Gd6Pt13Al4 (Im-3m)

The starting structure is that of Y6Pt13Al4 (Im-3m), with Y replaced by Gd.

VASP relaxed the atoms and the lattice in PBE+U, with PBE PAW potentials (Al, Gd, Pt), a 520 eV cutoff, Gaussian smearing of 0.1 eV, U = 6 eV on Gd f and 4×4×4 k-points along the computed cell's own vectors. The spins are collinear and spin–orbit coupling is left out, so no moment has an orbital part. An atom's moment is the part within a sphere round it, so the atoms' moments needn't add up to the cell's. In a test, a search of spin orders like the one below ended with antiparallel spins for three in four known antiferromagnets, and with parallel ones for seven in eight ferromagnets.

Computing times, on virtual CPUs of a shared Intel Xeon server
Method | k-points | Work | Runs | Total CPU time
PBE+U (VASP) | 4×4×4 | 1 cell of 23 atoms, relaxed | 4 | 20 h
A total includes any relaxation, mostly from another method's geometry, and further runs for band edges, spin states, other properties or references, whose cells and meshes can differ.

The PBE+U formation energy is against the pure elements, each relaxed by the same method, and has no fitted corrections. In a test on known compounds, such values lay typically 0.05 eV per atom from measured enthalpies, and over 0.18 in one case of ten. It doesn't show whether the crystal is stable against other compounds.

The crystal is cubic (Im-3m). Its 23-atom cell in extended XYZ format, in Å:
23
Lattice="-4.795 4.795 4.795 4.795 -4.795 4.795 4.795 4.795 -4.795" pbc="T T T"
Al 2.398 2.398 2.398
Al -2.398 2.398 2.398
Al 2.398 2.398 -2.398
Al 2.398 -2.398 2.398
Gd 2.874 0 0
Gd 0 2.874 0
Gd 6.716 0 0
Gd 0 6.716 0
Gd 0 0 2.874
Gd 0 0 6.716
Pt 0 3.079 3.079
Pt 1.716 4.795 -1.716
Pt 4.795 1.716 -1.716
Pt 3.079 0 3.079
Pt 4.795 1.716 1.716
Pt 1.716 4.795 1.716
Pt 4.795 -1.716 1.716
Pt -1.716 4.795 1.716
Pt -1.716 1.716 4.795
Pt 3.079 3.079 0
Pt 1.716 1.716 4.795
Pt 1.716 -1.716 4.795
Pt 0 0 0

Spin moments in μB, in the same order of atoms:
PBE+U: 0.00 0.00 0.00 0.00 6.91 6.91 6.91 6.91 6.91 6.91 −0.03 −0.03 −0.03 −0.03 −0.03 −0.03 −0.03 −0.03 −0.03 −0.03 −0.03 −0.03 −0.02

Net spin moment of the 23-atom cell: PBE+U gives 43.06 μB
Formation energy: PBE+U gives −1.148 eV/atom
Volume: PBE+U gives 19.17 Å³ per atom

In PBE+U the state given has parallel spins, and no gap or one of under 0.1 eV. Its spins started with sizes of 7 μB on Gd. The crystal was first relaxed from a start with parallel spins, and two other patterns of signs were then tried at that geometry. The first state is the one given. The nearest other had antiparallel spins that don't cancel, with a net moment of 28.89 μB for this cell, and lay 4 meV per atom of Gd above it. So small a difference leaves the true order open. The relaxation kept the symmetry of the atoms and their starting spins. Any distortions of under 0.02 Å were then averaged out.